Relaxed structures: La2AlLuO6

Biaxial strain was applied to La2AlLuO6 in the (001) plane. Positive strain is tensile. Indices refer to the conventional cell of the ordered crystal (Pm). The atoms and the rest of the lattice relaxed, so that the only stress is the imposed one.

La2AlLuO6 (Pm), -0.8% biaxial strain in the (001) plane, relaxed in PBE (VASP):
{"group": "Pm", "cell": {"a": 5.816, "b": 3.826, "c": 8.085, "beta": 110.88}, "sites": [["Al", "1a", 0.7711, 0, 0.6684], ["La", "1a", 0.1863, 0, 0.1664], ["La", "1b", 0.3045, 0.5, 0.7976], ["Lu", "1b", 0.7298, 0.5, 0.3463], ["O", "1a", 0.0695, 0, 0.8564], ["O", "1a", 0.5194, 0, 0.7443], ["O", "1a", 0.6194, 0, 0.4103], ["O", "1b", 0.0339, 0.5, 0.2709], ["O", "1b", 0.4158, 0.5, 0.107], ["O", "1b", 0.8503, 0.5, 0.6325]]}

La2AlLuO6 (Pm), +0.8% biaxial strain in the (001) plane, relaxed in PBE (VASP):
{"group": "Pm", "cell": {"a": 5.91, "b": 3.888, "c": 7.817, "beta": 110.63}, "sites": [["Al", "1a", 0.7668, 0, 0.6707], ["La", "1a", 0.1985, 0, 0.1744], ["La", "1b", 0.2932, 0.5, 0.7857], ["Lu", "1b", 0.7326, 0.5, 0.3428], ["O", "1a", 0.0675, 0, 0.8547], ["O", "1a", 0.5125, 0, 0.7426], ["O", "1a", 0.63, 0, 0.406], ["O", "1b", 0.048, 0.5, 0.2837], ["O", "1b", 0.4136, 0.5, 0.1038], ["O", "1b", 0.8374, 0.5, 0.6358]]}

La2AlLuO6 (Pm), +1.6% biaxial strain in the (001) plane, relaxed in PBE (VASP):
{"group": "Pm", "cell": {"a": 5.957, "b": 3.919, "c": 7.596, "beta": 110.23}, "sites": [["Al", "1a", 0.7628, 0, 0.672], ["La", "1a", 0.2093, 0, 0.1812], ["La", "1b", 0.2833, 0.5, 0.7738], ["Lu", "1b", 0.7356, 0.5, 0.3396], ["O", "1a", 0.0637, 0, 0.8535], ["O", "1a", 0.5043, 0, 0.7392], ["O", "1a", 0.6384, 0, 0.4018], ["O", "1b", 0.0641, 0.5, 0.3003], ["O", "1b", 0.4131, 0.5, 0.1007], ["O", "1b", 0.8255, 0.5, 0.6379]]}

La2AlLuO6 (Pm), +1.6% biaxial strain in the (001) plane, other dimensions held, relaxed in PBE (VASP):
{"group": "Pm", "cell": {"a": 5.956, "b": 3.919, "c": 7.979, "beta": 111.08}, "sites": [["Al", "1a", 0.7694, 0, 0.6702], ["La", "1a", 0.1928, 0, 0.1716], ["La", "1b", 0.298, 0.5, 0.7941], ["Lu", "1b", 0.7313, 0.5, 0.3446], ["O", "1a", 0.0701, 0, 0.8552], ["O", "1a", 0.5178, 0, 0.7434], ["O", "1a", 0.6299, 0, 0.4084], ["O", "1b", 0.033, 0.5, 0.2706], ["O", "1b", 0.4105, 0.5, 0.1076], ["O", "1b", 0.8471, 0.5, 0.6345]]}
